Relaxed structures: In3Ga2P4Sb

Films of In3Ga2P4Sb with (010) faces were cut to different thicknesses. Each has the bulk's composition, and bare surfaces. Indices refer to the conventional cell of the ordered crystal (Cm). The in-plane lattice was held at the bulk's, and all atoms relaxed.

In3Ga2P4Sb (Cm), relaxed in PBEsol:
{"group": "Cm", "cell": {"a": 21.371, "b": 4.124, "c": 5.837, "beta": 105.65}, "sites": [["Ga", "2a", 0.2031, 0, 0.1596], ["Ga", "2a", 0.3058, 0.5, 0.8133], ["In", "2a", 0.0009, 0, 0.0145], ["In", "2a", 0.0967, 0.5, 0.6062], ["In", "2a", 0.3929, 0, 0.4051], ["P", "2a", 0.1025, 0, 0.8648], ["P", "2a", 0.2984, 0, 0.0255], ["P", "2a", 0.3982, 0.5, 0.6663], ["P", "2a", 0.4954, 0, 0.2614], ["Sb", "2a", 0.206, 0.5, 0.4334]]}

In3Ga2P4Sb (Cm), relaxed in r2SCAN:
{"group": "Cm", "cell": {"a": 21.466, "b": 4.141, "c": 5.864, "beta": 105.64}, "sites": [["Ga", "2a", 0.2031, 0, 0.1597], ["Ga", "2a", 0.3056, 0.5, 0.8121], ["In", "2a", 0.0008, 0, 0.0146], ["In", "2a", 0.0969, 0.5, 0.6067], ["In", "2a", 0.393, 0, 0.4049], ["P", "2a", 0.1026, 0, 0.8654], ["P", "2a", 0.2983, 0, 0.0254], ["P", "2a", 0.398, 0.5, 0.6665], ["P", "2a", 0.4956, 0, 0.262], ["Sb", "2a", 0.206, 0.5, 0.4327]]}

The (010) surface of In3Ga2P4Sb (Cm), 4.1 Å film, relaxed in HSE06:
20
Lattice="20.671 -0.001 0 -0.0214 5.8637 0 0 0 15.0633" pbc="T T F"
Sb 4.271 4.313 5.792
P 20.525 4.084 6.141
P 8.286 4.076 6.322
P 12.501 4.12 6.549
P 16.362 4.304 6.59
In 2.033 3.116 6.951
Ga 6.28 3.132 7.025
In 18.482 3.131 7.264
In 10.354 3.093 7.386
Ga 14.463 3.274 7.492
Ga 4.138 0.343 7.572
In 0.029 0.161 7.678
In 8.157 0.2 7.8
Ga 16.626 0.2 8.038
In 12.379 0.184 8.113
P 2.176 1.188 8.515
P 6.037 1.372 8.474
P 18.632 1.143 8.742
P 10.2 1.153 8.923
Sb 14.618 1.381 9.272

The (010) surface of In3Ga2P4Sb (Cm), 4.1 Å film, relaxed in PBEsol:
20
Lattice="20.5787 -0.0011 0 -0.0214 5.8374 0 0 0 15.0633" pbc="T T F"
Sb 4.254 4.294 5.813
P 20.438 4.056 6.138
P 8.244 4.05 6.312
P 12.446 4.093 6.51
P 16.287 4.286 6.561
In 2.027 3.105 6.992
Ga 6.252 3.122 7.054
In 18.395 3.122 7.278
In 10.31 3.083 7.394
Ga 14.396 3.267 7.479
Ga 4.118 0.349 7.585
In 0.031 0.164 7.67
In 8.116 0.204 7.786
Ga 16.552 0.203 8.01
In 12.327 0.186 8.072
P 6.008 1.368 8.503
P 2.167 1.175 8.553
P 18.544 1.131 8.752
P 10.159 1.138 8.925
Sb 14.554 1.375 9.25

The (010) surface of In3Ga2P4Sb (Cm), 4.1 Å film, relaxed in r2SCAN:
20
Lattice="20.6656 0.0018 0 -0.0206 5.8667 0 0 0 15.0633" pbc="T T F"
Sb 4.275 4.325 5.798
P 20.52 4.078 6.138
P 8.282 4.07 6.323
P 12.501 4.117 6.546
P 16.353 4.315 6.6
In 2.038 3.118 6.958
Ga 6.279 3.139 7.025
In 18.473 3.137 7.274
In 10.352 3.094 7.398
Ga 14.458 3.283 7.489
Ga 4.136 0.349 7.575
In 0.03 0.16 7.666
In 8.151 0.203 7.79
Ga 16.622 0.207 8.038
In 12.381 0.186 8.105
P 2.179 1.182 8.518
P 6.03 1.381 8.464
P 18.625 1.138 8.741
P 10.197 1.143 8.926
Sb 14.618 1.392 9.265

The (010) surface of In3Ga2P4Sb (Cm), 6.2 Å film, relaxed in HSE06:
30
Lattice="20.671 -0.001 0 -0.0214 5.8637 0 0 0 17.1256" pbc="T T F"
P 12.448 4.362 6.246
Sb 4.275 4.557 6.15
P 8.229 4.274 6.317
P 20.561 4.334 6.27
P 16.435 4.525 6.407
In 1.994 3.079 6.818
In 10.375 3.055 6.823
In 18.463 3.081 6.842
Ga 14.459 3.363 6.839
Ga 6.324 3.111 6.941
P 2.11 1.206 8.563
P 10.297 1.187 8.563
P 18.533 1.176 8.563
P 6.157 1.377 8.563
Sb 14.559 1.385 8.563
In 12.334 5.544 8.563
In 8.159 5.597 8.563
Ga 16.602 5.588 8.563
In 20.637 5.569 8.563
Ga 4.156 5.816 8.562
Ga 6.324 3.11 10.185
In 1.994 3.08 10.308
In 10.375 3.055 10.304
In 18.463 3.081 10.284
Ga 14.459 3.363 10.288
P 16.435 4.526 10.719
P 8.229 4.273 10.809
P 20.56 4.334 10.855
P 12.448 4.363 10.881
Sb 4.275 4.557 10.975

The (010) surface of In3Ga2P4Sb (Cm), 6.2 Å film, relaxed in PBEsol:
30
Lattice="20.5787 -0.0011 0 -0.0214 5.8374 0 0 0 17.1256" pbc="T T F"
P 12.394 4.344 6.235
Sb 4.262 4.557 6.155
P 8.189 4.261 6.311
P 20.466 4.33 6.258
P 16.355 4.518 6.405
In 10.329 3.042 6.845
In 1.987 3.081 6.839
In 18.379 3.071 6.859
Ga 14.393 3.349 6.86
Ga 6.295 3.105 6.961
P 2.103 1.193 8.562
P 10.249 1.159 8.564
P 18.452 1.157 8.562
P 6.124 1.367 8.563
Sb 14.501 1.362 8.564
In 12.28 5.483 8.564
Ga 16.539 5.535 8.563
In 20.549 5.525 8.562
In 8.11 5.552 8.564
Ga 4.139 5.782 8.562
Ga 6.295 3.105 10.165
In 10.329 3.042 10.283
In 1.987 3.081 10.285
In 18.38 3.071 10.266
Ga 14.393 3.349 10.267
P 16.356 4.518 10.721
P 8.189 4.261 10.816
P 12.395 4.344 10.893
P 20.466 4.33 10.866
Sb 4.262 4.557 10.97

The (010) surface of In3Ga2P4Sb (Cm), 6.2 Å film, relaxed in r2SCAN:
30
Lattice="20.6656 0.0018 0 -0.0206 5.8667 0 0 0 17.1256" pbc="T T F"
P 12.452 4.361 6.24
Sb 4.28 4.567 6.15
P 8.222 4.273 6.315
P 20.555 4.339 6.262
P 16.423 4.535 6.411
In 1.998 3.083 6.816
In 10.374 3.056 6.824
In 18.455 3.085 6.84
Ga 14.457 3.37 6.84
Ga 6.322 3.118 6.943
P 2.114 1.202 8.562
P 10.294 1.18 8.564
P 18.525 1.172 8.562
P 6.15 1.388 8.563
Sb 14.558 1.393 8.565
In 12.336 5.54 8.563
In 8.15 5.599 8.564
Ga 16.599 5.592 8.563
In 20.634 5.567 8.562
Ga 4.158 5.824 8.562
Ga 6.322 3.117 10.183
In 1.998 3.084 10.307
In 10.375 3.055 10.304
In 18.455 3.084 10.285
Ga 14.457 3.371 10.287
P 16.423 4.536 10.715
P 8.222 4.271 10.812
P 20.555 4.339 10.862
P 12.452 4.363 10.887
Sb 4.281 4.568 10.974

The (010) surface of In3Ga2P4Sb (Cm), 8.2 Å film, relaxed in HSE06:
40
Lattice="20.671 -0.001 0 -0.0214 5.8637 0 0 0 19.1878" pbc="T T F"
Sb 4.299 4.536 5.996
P 20.521 4.311 6.181
P 8.26 4.265 6.302
P 12.459 4.369 6.32
P 16.417 4.554 6.495
In 1.993 3.171 6.824
In 10.388 3.102 6.998
In 18.448 3.132 6.979
Ga 6.334 3.176 6.993
Ga 14.458 3.405 7.011
Ga 4.182 0.083 8.271
In 20.641 5.667 8.339
In 8.149 5.688 8.425
P 2.111 1.262 8.474
In 12.341 5.636 8.545
P 18.537 1.225 8.629
P 6.15 1.441 8.564
Ga 16.595 5.683 8.57
P 10.284 1.244 8.692
Sb 14.567 1.471 8.737
P 20.607 4.174 10.493
Sb 4.221 4.402 10.453
In 2.016 2.704 10.643
Ga 6.27 2.75 10.617
P 8.191 4.155 10.556
P 16.476 4.374 10.623
P 12.436 4.192 10.714
In 10.317 2.734 10.85
In 18.494 2.754 10.763
Ga 14.508 3.015 10.918
In 0.064 0.173 12.184
In 8.122 0.204 12.202
Ga 16.679 0.241 12.195
Ga 4.134 0.471 12.181
In 12.341 0.238 12.364
P 6.088 1.624 12.693
P 18.603 1.334 12.889
P 2.137 1.44 12.871
P 10.2 1.383 13.012
Sb 14.645 1.605 13.194

The (010) surface of In3Ga2P4Sb (Cm), 8.2 Å film, relaxed in PBEsol:
40
Lattice="20.5787 -0.0011 0 -0.0214 5.8374 0 0 0 19.1878" pbc="T T F"
Sb 4.285 4.523 6.011
P 20.426 4.301 6.176
P 8.218 4.255 6.299
P 12.405 4.359 6.311
P 16.342 4.546 6.492
In 1.982 3.172 6.867
In 10.342 3.101 7.029
In 18.362 3.124 7.007
Ga 6.309 3.169 7.023
Ga 14.391 3.397 7.025
Ga 4.163 0.077 8.282
In 20.551 5.629 8.348
In 8.108 5.653 8.432
P 2.102 1.247 8.491
In 12.285 5.602 8.544
P 18.46 1.21 8.638
P 6.121 1.428 8.576
Ga 16.526 5.644 8.574
P 10.234 1.23 8.697
Sb 14.505 1.457 8.736
P 20.513 4.148 10.491
Sb 4.204 4.376 10.452
In 2.007 2.684 10.644
Ga 6.248 2.726 10.614
P 8.16 4.129 10.55
P 16.4 4.345 10.612
P 12.381 4.165 10.697
In 10.273 2.711 10.84
In 18.408 2.733 10.756
Ga 14.441 2.994 10.906
In 0.064 0.182 12.16
In 8.083 0.205 12.182
Ga 16.609 0.25 12.165
Ga 4.113 0.478 12.163
In 12.282 0.253 12.321
P 6.064 1.627 12.696
P 18.519 1.335 12.889
P 2.126 1.44 12.876
P 10.146 1.382 13.011
Sb 14.585 1.603 13.177

The (010) surface of In3Ga2P4Sb (Cm), 8.2 Å film, relaxed in r2SCAN:
40
Lattice="20.6656 0.0018 0 -0.0206 5.8667 0 0 0 19.1878" pbc="T T F"
Sb 4.306 4.547 6.001
P 20.512 4.317 6.171
P 8.253 4.268 6.298
P 12.464 4.371 6.32
P 16.408 4.566 6.501
In 1.995 3.176 6.827
In 10.387 3.107 7.004
In 18.437 3.136 6.979
Ga 6.335 3.179 6.99
Ga 14.456 3.411 7.005
Ga 4.181 0.084 8.281
In 20.637 5.667 8.339
In 8.146 5.689 8.426
P 2.112 1.258 8.473
In 12.339 5.639 8.547
P 18.534 1.225 8.628
P 6.147 1.445 8.56
Ga 16.594 5.689 8.576
P 10.28 1.242 8.692
Sb 14.562 1.473 8.726
P 20.603 4.176 10.497
Sb 4.219 4.405 10.461
In 2.016 2.704 10.64
Ga 6.271 2.754 10.612
P 8.191 4.158 10.562
P 16.469 4.38 10.629
P 12.434 4.193 10.714
In 10.314 2.733 10.849
In 18.489 2.758 10.763
Ga 14.504 3.018 10.907
In 0.064 0.171 12.186
In 8.115 0.2 12.213
Ga 16.679 0.245 12.2
Ga 4.133 0.479 12.179
In 12.338 0.244 12.36
P 6.089 1.631 12.687
P 18.596 1.334 12.889
P 2.139 1.437 12.87
P 10.188 1.382 13.016
Sb 14.65 1.614 13.187
